Crystal record: CoNi3Te8 (R-3)

This crystal was built from NiTe2 (Pa-3) by replacing 25% of the Ni by Co in an ordered pattern.

Method
The geometry is from r2SCAN (VASP, 450 eV cutoff) under symmetry constraints. Values from PBEsol (VASP) and the machine-learned potential PET-OMat-S follow a separate relaxation.

Computing times, on virtual CPUs of a shared Intel Xeon server
Method | k-points | One run
r2SCAN (VASP) | 5×5×5 | not given
r2SCAN (GPAW) | 5×5×5 | 8.2 min on 8 CPUs
PBEsol (VASP) | 5×5×5 | not given
OFR2 (VASP) | 5×5×5 | not given
PET-OMat-S | n/a | under 1 s on 1 CPU
PBEsol+DMFT (w2dynamics) | 6×6×6 | not given
One run is the wall time to compute the 12-atom cell from scratch, at fixed geometry with those k-points, plus any analysis of its bands, orbitals and charges, which differs between methods. DMFT's k-points and times are for primitive cells, which can have fewer atoms, and one run covers its bands and all the iterations of its loop.

The properties listed below are for a state with no moment on Co or Ni. The density of states is a broadened average over interpolated bands, and can be 20% or more from the value at the Fermi level itself.

Structure
data_CoNi3Te8
_symmetry_space_group_name_H-M 'R-3'
_symmetry_Int_Tables_number 148
_cell_length_a 8.974
_cell_length_b 8.974
_cell_length_c 11.107
_cell_angle_alpha 90
_cell_angle_beta 90
_cell_angle_gamma 120
loop_
_atom_site_label
_atom_site_fract_x
_atom_site_fract_y
_atom_site_fract_z
Co1 0 0 0
Ni1 0 0.5 0
Te1 0 0 0.3672
Te2 0.2402 0.2515 0.1204

Stability
At 0 K, PBEsol finds no imaginary vibration at the zone centre.

Properties
Property | r2SCAN | PBEsol | PET-OMat-S
Formation energy (eV/atom) | −0.154 | −0.239 | −0.185
Volume per atom (Å³) | 21.52 | 20.66 | 21.60
Bulk modulus (GPa) | n/a | 97 | 83
Density of states within 0.4 eV of E_F (states/eV per atom) | 0.60 | 0.58 | n/a
Shear modulus (GPa) | n/a | 50 | 36
Debye temperature from elasticity (K) | n/a | 294 | 253

It has no band gap in r2SCAN, and the states at the Fermi level are mainly Ni d and Te p. Dynamical mean-field theory (PBEsol+DMFT in w2dynamics; U = 7.3 eV and J = 0.88 eV on Co d; U = 8.5 eV and J = 0.93 eV on Ni d; a static U of 2 eV on Te p) describes the paramagnet at 600 K. Such results depend on U and J, and some true Mott insulators stay metals. The paramagnet is a Fermi liquid. It has a mass enhancement of 1.3 and no large unscreened d moment.